Relaxed structures: HfTiO4

Films of HfTiO4 with (110) faces were cut to different thicknesses. Each has the bulk's composition, and bare surfaces. Indices refer to the conventional cell of the ordered crystal (Pmc21). The in-plane lattice was held at the bulk's, and all atoms relaxed.

The (110) surface of HfTiO4 (Pmc21), 3.6 Å film, relaxed in PBEsol (VASP):
12
Lattice="6.1327 0 0 0 10.0638 0 0 0 15.5035" pbc="T T F"
O 3.068 4.169 6.497
O 6.131 8.844 6.497
Hf 0.002 0.287 7.752
O 1.536 1.473 7.75
O 4.603 1.476 7.753
Hf 3.068 2.662 7.752
Ti 3.065 5.506 7.752
O 1.531 6.505 7.751
O 4.597 6.508 7.753
Ti 6.131 7.507 7.752
O 3.065 4.169 9.006
O 0.001 8.844 9.006

The (110) surface of HfTiO4 (Pmc21), 7.1 Å film, relaxed in PBEsol (VASP):
24
Lattice="6.1327 0 0 0 10.0638 0 0 0 19.0666" pbc="T T F"
O 3.052 4.204 6.619
O 6.131 8.794 6.62
O 1.554 1.321 7.478
O 4.652 1.373 7.458
Hf 3.085 2.494 7.537
O 1.52 6.374 7.644
O 4.562 6.393 7.631
Ti 6.114 7.368 7.685
Hf 0.016 0.255 7.942
Ti 3.049 5.462 7.979
O 3.076 3.657 9.108
O 6.119 8.513 9.122
O 3.052 5.974 9.945
O 0.009 0.766 9.959
Hf 3.082 4.169 11.125
Ti 6.115 9.025 11.088
Ti 3.048 7.119 11.382
O 1.496 8.094 11.435
O 4.586 8.114 11.423
Hf 0.018 1.929 11.529
O 1.586 3.051 11.609
O 4.62 3.102 11.588
O 6.118 0.22 12.448
O 3.065 5.693 12.447

The (110) surface of HfTiO4 (Pmc21), 10.7 Å film, relaxed in PBEsol (VASP):
36
Lattice="6.1327 0 0 0 10.0638 0 0 0 22.6297" pbc="T T F"
O 3.027 4.193 6.634
O 6.085 8.774 6.662
O 1.4 1.326 7.43
Hf 2.969 2.444 7.497
O 4.511 1.278 7.625
O 4.489 6.352 7.641
O 1.46 6.324 7.739
Ti 6.041 7.313 7.687
Hf 6.067 0.206 8.02
Ti 2.988 5.41 8.038
O 2.87 3.597 9.06
O 5.979 8.421 9.134
O 0.166 0.587 10.065
O 3.16 5.859 10.091
O 5.091 3.214 11.02
Hf 3.336 3.994 11.008
Ti 0.071 8.915 11.044
O 1.615 8.003 11.204
O 4.682 7.959 11.426
Hf 0.269 1.904 11.622
O 2.025 2.684 11.609
Ti 3.137 7.047 11.585
O 0.094 0.039 12.538
O 3.233 5.311 12.564
O 2.913 7.541 13.496
O 5.937 2.301 13.57
Ti 6.055 0.488 14.592
Hf 3.001 5.692 14.609
Ti 2.975 8.649 14.943
O 4.527 9.638 14.89
O 1.445 4.62 15.005
O 1.422 9.61 14.988
Hf 6.035 3.454 15.133
O 4.466 4.572 15.2
O 6.093 1.705 15.996
O 3.019 7.188 15.968
